Crystal record: Zn3Hg4STe6 (R3m)

Zn3Hg4STe6 was derived from Cd3Hg4STe6 (R3m; itself made from HgTe by substitution) by replacing Cd by Zn.

How was it computed?
VASP relaxed the cell in r2SCAN, with PBE PAW potentials (S, Zn, Te, Hg), a 450 eV cutoff, Gaussian smearing of 0.02 eV. That geometry also served for the hybrid HSE06 (VASP). A copy was also relaxed with PBEsol (VASP) and the machine-learned potential PET-OMAD-S.

Computing times, on virtual CPUs of a shared AMD EPYC server
Method | k-points | One run
r2SCAN (VASP) | 6×6×6 | 5.9 min on 16 CPUs
PBEsol (VASP) | 6×6×6 | 3.3 min on 6 CPUs
HSE06 (VASP) | 3×3×3 | 14 min on 16 CPUs
PET-OMAD-S | n/a | under 1 s on 1 CPU
One run is the wall time to compute the 14-atom cell from scratch, at fixed geometry with those k-points, plus any analysis of its bands, orbitals and charges, which differs between methods.

A machine-learned potential finds that this structure, once disturbed, distorts and gains at least 8 meV per atom. Spin-orbit coupling is left out of the properties listed below, though the crystal holds Hg and Te. The formation energy's elemental references include the S8 molecule.

Where are the atoms?
The crystal is trigonal (R3m). Its primitive cell in extended XYZ format, in Å:
14
Lattice="2.2202 3.8454 0 -2.2202 3.8454 0 0 -2.5636 25.5359" pbc="T T T"
S 0 5.127 11.644
Zn 0 0 21.895
Zn 0 0 11.122
Zn 0 5.127 3.758
Te 0 5.127 22.711
Te 0 0 19.258
Te 0 2.564 15.333
Te 0 0 8.495
Te 0 2.564 4.569
Te 0 5.127 1.118
Hg 0 5.127 25.521
Hg 0 2.564 18.129
Hg 0 5.127 14.204
Hg 0 2.564 7.378

What does the calculation predict?
Method | Band gap (eV) | Formation energy (eV/atom) | Volume per atom (Å³) | Bulk modulus (GPa)
r2SCAN | 0.00 | −0.316 | 31.14 | n/a
HSE06 | 0.42 | n/a | n/a | n/a
PBEsol | 0.00 | −0.223 | 30.42 | n/a
PET-OMAD-S | n/a | −0.224 | 30.41 | 45

It has no band gap in r2SCAN.

What is known of its stability?
At 0 K, PET-OMAD-S finds a vibration that is very soft or unstable.